Relaxed structures: Sb2S3

In Sb2S3, every S atom was replaced by O, Se or Te. Each began in the structure of Sb2S3, and the atoms and the lattice relaxed within its symmetry.

Sb2O3 (P-1), relaxed in rVV10:
{"group": "P-1", "cell": {"a": 5.581, "b": 7.751, "c": 9.308, "alpha": 90.68, "beta": 93.01, "gamma": 91.07}, "sites": [["O", "2i", 0.0384, 0.9465, 0.1447], ["O", "2i", 0.1735, 0.3585, 0.748], ["O", "2i", 0.1738, 0.2266, 0.3323], ["O", "2i", 0.3233, 0.8527, 0.7433], ["O", "2i", 0.3479, 0.7266, 0.3267], ["O", "2i", 0.4358, 0.4457, 0.1399], ["Sb", "2i", 0.0298, 0.8005, 0.8551], ["Sb", "2i", 0.0303, 0.8374, 0.3433], ["Sb", "2i", 0.4807, 0.3009, 0.861], ["Sb", "2i", 0.4955, 0.3445, 0.342]]}

Sb2Se3 (P-1), relaxed in rVV10:
{"group": "P-1", "cell": {"a": 6.628, "b": 9.126, "c": 10.796, "alpha": 78.46, "beta": 81.01, "gamma": 88.62}, "sites": [["Sb", "2i", 0.0591, 0.1375, 0.3544], ["Sb", "2i", 0.1727, 0.8167, 0.1519], ["Sb", "2i", 0.386, 0.3765, 0.6665], ["Sb", "2i", 0.4197, 0.7034, 0.843], ["Se", "2i", 0.0335, 0.2874, 0.6148], ["Se", "2i", 0.0617, 0.0999, 0.1144], ["Se", "2i", 0.2344, 0.4055, 0.2619], ["Se", "2i", 0.2665, 0.4272, 0.9029], ["Se", "2i", 0.3245, 0.7748, 0.606], ["Se", "2i", 0.4915, 0.8996, 0.2402]]}

Sb2Te3 (P-1), relaxed in rVV10:
{"group": "P-1", "cell": {"a": 7.039, "b": 9.547, "c": 11.8, "alpha": 80.24, "beta": 73.28, "gamma": 89.8}, "sites": [["Sb", "2i", 0.0582, 0.6107, 0.3464], ["Sb", "2i", 0.2007, 0.2801, 0.1583], ["Sb", "2i", 0.3687, 0.2214, 0.8413], ["Sb", "2i", 0.4047, 0.8906, 0.6549], ["Te", "2i", 0.0557, 0.7949, 0.6], ["Te", "2i", 0.1063, 0.5734, 0.1024], ["Te", "2i", 0.2177, 0.9296, 0.8987], ["Te", "2i", 0.2514, 0.8929, 0.255], ["Te", "2i", 0.3454, 0.2956, 0.5993], ["Te", "2i", 0.4899, 0.3916, 0.2529]]}

Sb2Se3 (P-1), held on the lattice of Sb2S3, relaxed in rVV10:
{"group": "P-1", "cell": {"a": 6.354, "b": 8.731, "c": 10.604, "alpha": 80.25, "beta": 80.38, "gamma": 89.54}, "sites": [["Sb", "2i", 0.0452, 0.1319, 0.3598], ["Sb", "2i", 0.1624, 0.8017, 0.1519], ["Sb", "2i", 0.4087, 0.3899, 0.6601], ["Sb", "2i", 0.4322, 0.7161, 0.8537], ["Se", "2i", 0.04, 0.2948, 0.6068], ["Se", "2i", 0.0588, 0.0965, 0.1137], ["Se", "2i", 0.2186, 0.4115, 0.2559], ["Se", "2i", 0.2605, 0.4322, 0.9043], ["Se", "2i", 0.3563, 0.7843, 0.606], ["Se", "2i", 0.4879, 0.8976, 0.2428]]}
